Relaxed structures: Tl2GeF6

Films of Tl2GeF6 with (110) faces were cut to different thicknesses. Each has the bulk's composition, and bare surfaces. Indices refer to the conventional cell of the ordered crystal (Fm-3m). The in-plane lattice was held at the bulk's, and all atoms relaxed.

Tl2GeF6 (Fm-3m), relaxed in PBEsol (Quantum ESPRESSO):
{"group": "Fm-3m", "cell": {"a": 8.493}, "sites": [["F", "24e", 0, 0, 0.2142], ["Ge", "4a", 0, 0, 0], ["Tl", "8c", 0.25, 0.25, 0.25]]}

The (110) surface of Tl2GeF6 (Fm-3m), 6.0 Å film, relaxed in r2SCAN (VASP):
18
Lattice="6.0174 0 0 0 8.5099 0 0 0 18.5736" pbc="T T F"
F 1.691 4.255 6.694
F 4.327 4.255 6.694
Tl 0 2.248 7.813
Tl 0 6.262 7.813
Ge 3.009 4.255 7.911
F 3.009 2.44 7.991
F 3.009 6.07 7.991
F 1.718 4.255 9.219
F 4.3 4.255 9.219
F 1.291 0 9.354
F 4.727 0 9.354
F 0 1.815 10.582
F 0 6.695 10.582
Ge 0 0 10.662
Tl 3.009 2.007 10.761
Tl 3.009 6.503 10.761
F 1.318 0 11.879
F 4.7 0 11.879

The (110) surface of Tl2GeF6 (Fm-3m), 6.0 Å film, relaxed in PBEsol (Quantum ESPRESSO):
18
Lattice="6.0071 0 0 0 8.4953 0 0 0 18.5736" pbc="T T F"
F 1.678 4.248 6.679
F 4.329 4.248 6.679
Tl 0 2.274 7.854
Ge 3.004 4.248 7.894
Tl 0 6.222 7.854
F 3.004 2.427 7.974
F 3.004 6.068 7.974
F 1.712 4.248 9.214
F 4.295 4.248 9.214
F 1.291 0 9.36
F 4.716 0 9.36
F 0 1.82 10.6
F 0 6.675 10.6
Ge 0 0 10.679
Tl 3.004 1.974 10.719
Tl 3.004 6.521 10.719
F 1.326 0 11.894
F 4.681 0 11.894

The (110) surface of Tl2GeF6 (Fm-3m), 9.0 Å film, relaxed in r2SCAN (VASP):
27
Lattice="6.0174 0 0 0 8.5099 0 0 0 21.5711" pbc="T T F"
F 1.673 4.255 6.598
F 4.345 4.255 6.598
Ge 3.009 4.255 7.795
Tl 0 2.276 7.85
F 3.009 2.448 7.871
F 3.009 6.062 7.871
Tl 0 6.234 7.85
F 1.716 4.255 9.116
F 4.301 4.255 9.116
F 1.276 0 9.501
F 4.741 0 9.501
Ge 0 0 10.786
F 0 1.822 10.786
Tl 3.009 2.129 10.786
Tl 3.009 6.381 10.786
F 0 6.688 10.786
F 1.276 0 12.07
F 4.741 0 12.07
F 1.716 4.255 12.455
F 4.301 4.255 12.455
Tl 0 2.276 13.721
F 3.009 2.448 13.7
F 3.009 6.062 13.7
Tl 0 6.234 13.721
Ge 3.009 4.255 13.776
F 1.673 4.255 14.973
F 4.345 4.255 14.973

The (110) surface of Tl2GeF6 (Fm-3m), 9.0 Å film, relaxed in PBEsol (Quantum ESPRESSO):
27
Lattice="6.0071 0 0 0 8.4953 0 0 0 21.5711" pbc="T T F"
F 1.661 4.248 6.597
F 4.346 4.248 6.597
Ge 3.004 4.248 7.794
Tl 0 2.298 7.882
F 3.004 2.436 7.876
F 3.004 6.06 7.876
Tl 0 6.197 7.882
F 1.708 4.248 9.125
F 4.299 4.248 9.125
F 1.28 0 9.498
F 4.727 0 9.498
Ge 0 0 10.786
F 0 1.83 10.786
Tl 3.004 2.125 10.786
Tl 3.004 6.37 10.786
F 0 6.666 10.786
F 1.28 0 12.074
F 4.727 0 12.074
F 1.708 4.248 12.446
F 4.299 4.248 12.446
Tl 0 2.298 13.689
F 3.004 2.436 13.695
F 3.004 6.06 13.695
Tl 0 6.197 13.689
Ge 3.004 4.248 13.777
F 1.661 4.248 14.974
F 4.346 4.248 14.974

The (110) surface of Tl2GeF6 (Fm-3m), 12.0 Å film, relaxed in r2SCAN (VASP):
36
Lattice="6.0174 0 0 0 8.5099 0 0 0 24.5687" pbc="T T F"
F 1.677 4.255 6.602
F 4.34 4.255 6.602
Tl 0 2.269 7.817
Ge 3.009 4.255 7.804
Tl 0 6.241 7.817
F 3.009 2.447 7.886
F 3.009 6.063 7.886
F 1.718 4.255 9.125
F 4.3 4.255 9.125
F 1.285 0 9.426
F 4.732 0 9.426
Ge 0 0 10.703
F 0 1.819 10.688
F 0 6.691 10.688
Tl 3.009 2.138 10.788
Tl 3.009 6.372 10.788
F 1.276 0 11.99
F 4.741 0 11.99
F 1.733 4.255 12.579
F 4.285 4.255 12.579
Tl 0 2.117 13.781
Tl 0 6.393 13.781
F 3.009 2.436 13.881
Ge 3.009 4.255 13.866
F 3.009 6.074 13.881
F 1.724 4.255 15.143
F 4.294 4.255 15.143
F 1.291 0 15.444
F 4.727 0 15.444
F 0 1.808 16.682
F 0 6.702 16.682
Ge 0 0 16.765
Tl 3.009 1.986 16.752
Tl 3.009 6.524 16.752
F 1.331 0 17.966
F 4.686 0 17.966

The (110) surface of Tl2GeF6 (Fm-3m), 12.0 Å film, relaxed in PBEsol (Quantum ESPRESSO):
36
Lattice="6.0071 0 0 0 8.4953 0 0 0 24.5687" pbc="T T F"
F 1.667 4.248 6.614
F 4.341 4.248 6.614
Ge 3.004 4.248 7.817
Tl 0 2.289 7.853
F 3.004 2.435 7.902
F 3.004 6.06 7.902
Tl 0 6.206 7.853
F 1.71 4.248 9.147
F 4.297 4.248 9.147
F 1.287 0 9.417
F 4.72 0 9.417
Ge 0 0 10.699
F 0 1.825 10.69
F 0 6.67 10.69
Tl 3.004 2.132 10.787
Tl 3.004 6.363 10.787
F 1.281 0 11.989
F 4.726 0 11.989
F 1.723 4.248 12.579
F 4.285 4.248 12.579
Tl 0 2.116 13.782
Tl 0 6.38 13.782
F 3.004 2.423 13.879
Ge 3.004 4.248 13.87
F 3.004 6.073 13.879
F 1.716 4.248 15.152
F 4.291 4.248 15.152
F 1.293 0 15.422
F 4.714 0 15.422
F 0 1.813 16.667
Tl 3.004 1.959 16.716
Tl 3.004 6.537 16.716
F 0 6.683 16.667
Ge 0 0 16.751
F 1.337 0 17.955
F 4.67 0 17.955
